Computed properties of Ta4NbP5 (P-6m2)

This crystal was derived from Ta4NbN5 (P-6m2; itself made from TaN by substitution) by replacing N by P.

Method
PBEsol: plane-wave DFT (our DFT code), gave the structure
PET-MAD-S 1.6: machine-learned potential, relaxed for itself
r2SCAN: meta-GGA DFT (our DFT code), relaxed for itself

Computing times, on virtual CPUs of a shared Intel Xeon (Granite Rapids) server
Method | k-points | One run
PBEsol (our DFT code) | 8×8×2 | 41 s on 1 CPU
r2SCAN (our DFT code) | 8×8×2 | 39 s on 1 CPU
HSE06 (VASP) | 5×5×1 | not given
PET-MAD-S 1.6 | n/a | under 1 s on 1 CPU
One run is the wall time to compute the 10-atom cell from scratch, at fixed geometry with those k-points, plus any analysis of its bands, orbitals and charges, which differs between methods.

The formation energy's elemental references include orthorhombic P.

Structure
data_Ta4NbP5
_symmetry_space_group_name_H-M 'P-6m2'
_symmetry_Int_Tables_number 187
_cell_length_a 3.284
_cell_length_b 3.284
_cell_length_c 16.588
_cell_angle_alpha 90
_cell_angle_beta 90
_cell_angle_gamma 120
loop_
_atom_site_label
_atom_site_fract_x
_atom_site_fract_y
_atom_site_fract_z
P1 0.6667 0.3333 0.3001
P2 0.6667 0.3333 0.1
P3 0.6667 0.3333 0.5
Nb1 0 0 0
Ta1 0 0 0.2001
Ta2 0 0 0.4001

Ta has 6 P at 2.52 Å; Nb has 6 P at 2.52 Å.

Properties
Formation energy (eV/atom): PBEsol gives −1.040, PET-MAD-S 1.6 gives −1.034
Volume per atom (Å³): PBEsol gives 15.50, PET-MAD-S 1.6 gives 15.76, r2SCAN gives 15.84
Bulk modulus (GPa): PBEsol gives 212, PET-MAD-S 1.6 gives 165, r2SCAN gives 207
Shear modulus (GPa): PBEsol gives 130, PET-MAD-S 1.6 gives 112, r2SCAN gives 128
Debye temperature from elasticity (K): PBEsol gives 468, PET-MAD-S 1.6 gives 434, r2SCAN gives 466
Highest TO phonon at Γ (cm⁻¹): PBEsol gives 409, PET-MAD-S 1.6 gives 417, r2SCAN gives 403

It has no band gap in PBEsol.

Stability
At 0 K, PBEsol finds no imaginary vibration at the zone centre.